Relaxed structures: TiMo3Se2Te6

In TiMo3Se2Te6, one Te atom in 18 (site 1 of 6) was replaced by P, S or Cl. All runs used one cell of 36 atoms, in which the atoms and the lattice relaxed.

P substituting for Te (site 1 of 6) in TiMo3Se2Te6 (P3m1), 1 in 18, relaxed in r2SCAN+rVV10:
{"group": "P31m", "cell": {"a": 6.101, "c": 27.331}, "sites": [["Mo", "1a", 0, 0, 0.8803], ["Mo", "2b", "1/3", "2/3", 0.8796], ["Mo", "3c", 0, 0.6667, 0.1226], ["Mo", "3c", 0, 0.6821, 0.6322], ["P", "1a", 0, 0, 0.6834], ["Se", "3c", 0, 0.6658, 0.9371], ["Se", "3c", 0, 0.667, 0.311], ["Te", "1a", 0, 0, 0.0568], ["Te", "1a", 0, 0, 0.1886], ["Te", "1a", 0, 0, 0.5622], ["Te", "2b", "1/3", "2/3", 0.0568], ["Te", "2b", "1/3", "2/3", 0.1885], ["Te", "2b", "1/3", "2/3", 0.567], ["Te", "2b", "1/3", "2/3", 0.696], ["Te", "3c", 0, 0.6661, 0.4354], ["Te", "3c", 0, 0.6691, 0.8133], ["Ti", "1a", 0, 0, 0.3662], ["Ti", "2b", "1/3", "2/3", 0.3659]]}

P substituting for Te (site 1 of 6) in TiMo3Se2Te6 (P3m1), 1 in 18, relaxed in rVV10:
{"group": "P31m", "cell": {"a": 6.191, "c": 27.45}, "sites": [["Mo", "1a", 0, 0, 0.8811], ["Mo", "2b", "1/3", "2/3", 0.8803], ["Mo", "3c", 0, 0.6667, 0.1231], ["Mo", "3c", 0, 0.6824, 0.6314], ["P", "1a", 0, 0, 0.6829], ["Se", "3c", 0, 0.6658, 0.9386], ["Se", "3c", 0, 0.667, 0.3101], ["Te", "1a", 0, 0, 0.0565], ["Te", "1a", 0, 0, 0.19], ["Te", "1a", 0, 0, 0.5603], ["Te", "2b", "1/3", "2/3", 0.0565], ["Te", "2b", "1/3", "2/3", 0.19], ["Te", "2b", "1/3", "2/3", 0.5653], ["Te", "2b", "1/3", "2/3", 0.696], ["Te", "3c", 0, 0.666, 0.4358], ["Te", "3c", 0, 0.6692, 0.8131], ["Ti", "1a", 0, 0, 0.3657], ["Ti", "2b", "1/3", "2/3", 0.3652]]}

S substituting for Te (site 1 of 6) in TiMo3Se2Te6 (P3m1), 1 in 18, relaxed in r2SCAN+rVV10:
{"group": "P31m", "cell": {"a": 6.082, "c": 27.594}, "sites": [["Mo", "1a", 0, 0, 0.8828], ["Mo", "2b", "1/3", "2/3", 0.8822], ["Mo", "3c", 0, 0.6667, 0.1237], ["Mo", "3c", 0, 0.683, 0.6287], ["S", "1a", 0, 0, 0.6812], ["Se", "3c", 0, 0.666, 0.9393], ["Se", "3c", 0, 0.667, 0.3106], ["Te", "1a", 0, 0, 0.0584], ["Te", "1a", 0, 0, 0.1892], ["Te", "1a", 0, 0, 0.5592], ["Te", "2b", "1/3", "2/3", 0.0584], ["Te", "2b", "1/3", "2/3", 0.1892], ["Te", "2b", "1/3", "2/3", 0.5646], ["Te", "2b", "1/3", "2/3", 0.6933], ["Te", "3c", 0, 0.666, 0.434], ["Te", "3c", 0, 0.6683, 0.8164], ["Ti", "1a", 0, 0, 0.3654], ["Ti", "2b", "1/3", "2/3", 0.365]]}

S substituting for Te (site 1 of 6) in TiMo3Se2Te6 (P3m1), 1 in 18, relaxed in rVV10:
{"group": "P31m", "cell": {"a": 6.172, "c": 27.646}, "sites": [["Mo", "1a", 0, 0, 0.883], ["Mo", "2b", "1/3", "2/3", 0.8823], ["Mo", "3c", 0, 0.6672, 0.1238], ["Mo", "3c", 0, 0.6835, 0.6288], ["S", "1a", 0, 0, 0.6819], ["Se", "3c", 0, 0.6659, 0.9403], ["Se", "3c", 0, 0.667, 0.3098], ["Te", "1a", 0, 0, 0.0574], ["Te", "1a", 0, 0, 0.1904], ["Te", "1a", 0, 0, 0.558], ["Te", "2b", "1/3", "2/3", 0.0576], ["Te", "2b", "1/3", "2/3", 0.1903], ["Te", "2b", "1/3", "2/3", 0.5638], ["Te", "2b", "1/3", "2/3", 0.6943], ["Te", "3c", 0, 0.6658, 0.4348], ["Te", "3c", 0, 0.6686, 0.8154], ["Ti", "1a", 0, 0, 0.3651], ["Ti", "2b", "1/3", "2/3", 0.3646]]}

Cl substituting for Te (site 1 of 6) in TiMo3Se2Te6 (P3m1), 1 in 18, relaxed in r2SCAN+rVV10:
{"group": "P31m", "cell": {"a": 6.096, "c": 27.477}, "sites": [["Cl", "1a", 0, 0, 0.6802], ["Mo", "1a", 0, 0, 0.8818], ["Mo", "2b", "1/3", "2/3", 0.8813], ["Mo", "3c", 0, 0.667, 0.125], ["Mo", "3c", 0, 0.6714, 0.6263], ["Se", "3c", 0, 0.6661, 0.9388], ["Se", "3c", 0, 0.6668, 0.3123], ["Te", "1a", 0, 0, 0.0594], ["Te", "1a", 0, 0, 0.1907], ["Te", "1a", 0, 0, 0.5584], ["Te", "2b", "1/3", "2/3", 0.0595], ["Te", "2b", "1/3", "2/3", 0.1906], ["Te", "2b", "1/3", "2/3", 0.5612], ["Te", "2b", "1/3", "2/3", 0.6914], ["Te", "3c", 0, 0.6663, 0.4357], ["Te", "3c", 0, 0.6682, 0.8155], ["Ti", "1a", 0, 0, 0.367], ["Ti", "2b", "1/3", "2/3", 0.3668]]}

Cl substituting for Te (site 1 of 6) in TiMo3Se2Te6 (P3m1), 1 in 18, relaxed in rVV10:
{"group": "P31m", "cell": {"a": 6.186, "c": 27.563}, "sites": [["Cl", "1a", 0, 0, 0.6817], ["Mo", "1a", 0, 0, 0.882], ["Mo", "2b", "1/3", "2/3", 0.8814], ["Mo", "3c", 0, 0.6666, 0.1251], ["Mo", "3c", 0, 0.6725, 0.6266], ["Se", "3c", 0, 0.6661, 0.9398], ["Se", "3c", 0, 0.6669, 0.3113], ["Te", "1a", 0, 0, 0.0586], ["Te", "1a", 0, 0, 0.1917], ["Te", "1a", 0, 0, 0.5574], ["Te", "2b", "1/3", "2/3", 0.0586], ["Te", "2b", "1/3", "2/3", 0.1917], ["Te", "2b", "1/3", "2/3", 0.5604], ["Te", "2b", "1/3", "2/3", 0.6926], ["Te", "3c", 0, 0.6662, 0.436], ["Te", "3c", 0, 0.6683, 0.8147], ["Ti", "1a", 0, 0, 0.3664], ["Ti", "2b", "1/3", "2/3", 0.3662]]}
